Relaxed structures: Cu6TaNbTe8

Biaxial strain was applied to Cu6TaNbTe8 in the (110) plane. Positive strain is tensile. The atoms and the rest of the lattice relaxed, so that the only stress is the imposed one.

Cu6TaNbTe8 (P-42m), -1.6% biaxial strain in the (110) plane, relaxed in PBEsol (GPAW):
{"group": "Cmm2", "cell": {"a": 8.154, "b": 8.371, "c": 11.529}, "sites": [["Cu", "2a", 0, 0, 0.2508], ["Cu", "2a", 0, 0, 0.7499], ["Cu", "4c", 0.25, 0.25, 0.4983], ["Cu", "4c", 0.25, 0.25, 0.9982], ["Nb", "2a", 0, 0, 0.0008], ["Ta", "2a", 0, 0, 0.5009], ["Te", "4d", 0.234, 0.5, 0.3689], ["Te", "4d", 0.2347, 0.5, 0.8691], ["Te", "4e", 0, 0.2591, 0.1321], ["Te", "4e", 0, 0.2598, 0.6323]]}

Cu6TaNbTe8 (P-42m), -0.8% biaxial strain in the (110) plane, relaxed in PBEsol (GPAW):
{"group": "Cmm2", "cell": {"a": 8.22, "b": 8.327, "c": 11.623}, "sites": [["Cu", "2a", 0, 0, 0.2506], ["Cu", "2a", 0, 0, 0.7497], ["Cu", "4c", 0.25, 0.25, 0.4992], ["Cu", "4c", 0.25, 0.25, 0.9991], ["Nb", "2a", 0, 0, 0.0004], ["Ta", "2a", 0, 0, 0.5004], ["Te", "4d", 0.2365, 0.5, 0.3692], ["Te", "4d", 0.2372, 0.5, 0.8694], ["Te", "4e", 0, 0.2598, 0.1311], ["Te", "4e", 0, 0.2605, 0.6314]]}

Cu6TaNbTe8 (P-42m), +0.8% biaxial strain in the (110) plane, relaxed in PBEsol (GPAW):
{"group": "Cmm2", "cell": {"a": 8.246, "b": 8.353, "c": 11.811}, "sites": [["Cu", "2a", 0, 0, 0.2504], ["Cu", "2a", 0, 0, 0.7499], ["Cu", "4c", 0.25, 0.25, 0.4992], ["Cu", "4c", 0.25, 0.25, 0.9992], ["Nb", "2a", 0, 0, 0.0003], ["Ta", "2a", 0, 0, 0.5004], ["Te", "4d", 0.2384, 0.5, 0.3704], ["Te", "4d", 0.2389, 0.5, 0.8706], ["Te", "4e", 0, 0.258, 0.1299], ["Te", "4e", 0, 0.2586, 0.6302]]}

Cu6TaNbTe8 (P-42m), +1.6% biaxial strain in the (110) plane, relaxed in PBEsol (GPAW):
{"group": "Cmm2", "cell": {"a": 8.21, "b": 8.419, "c": 11.904}, "sites": [["Cu", "2a", 0, 0, 0.2505], ["Cu", "2a", 0, 0, 0.7501], ["Cu", "4c", 0.25, 0.25, 0.4985], ["Cu", "4c", 0.25, 0.25, 0.9984], ["Nb", "2a", 0, 0, 0.0007], ["Ta", "2a", 0, 0, 0.5007], ["Te", "4d", 0.2379, 0.5, 0.3713], ["Te", "4d", 0.2384, 0.5, 0.8715], ["Te", "4e", 0, 0.2557, 0.1295], ["Te", "4e", 0, 0.2562, 0.6298]]}

Cu6TaNbTe8 (P-42m), +1.6% biaxial strain in the (110) plane, other dimensions held, relaxed in PBEsol (GPAW):
{"group": "Cmm2", "cell": {"a": 8.286, "b": 8.419, "c": 11.904}, "sites": [["Cu", "2a", 0, 0, 0.2504], ["Cu", "2a", 0, 0, 0.75], ["Cu", "4c", 0.25, 0.25, 0.4991], ["Cu", "4c", 0.25, 0.25, 0.999], ["Nb", "2a", 0, 0, 0.0004], ["Ta", "2a", 0, 0, 0.5004], ["Te", "4d", 0.2399, 0.5, 0.3714], ["Te", "4d", 0.2404, 0.5, 0.8716], ["Te", "4e", 0, 0.2558, 0.129], ["Te", "4e", 0, 0.2564, 0.6292]]}
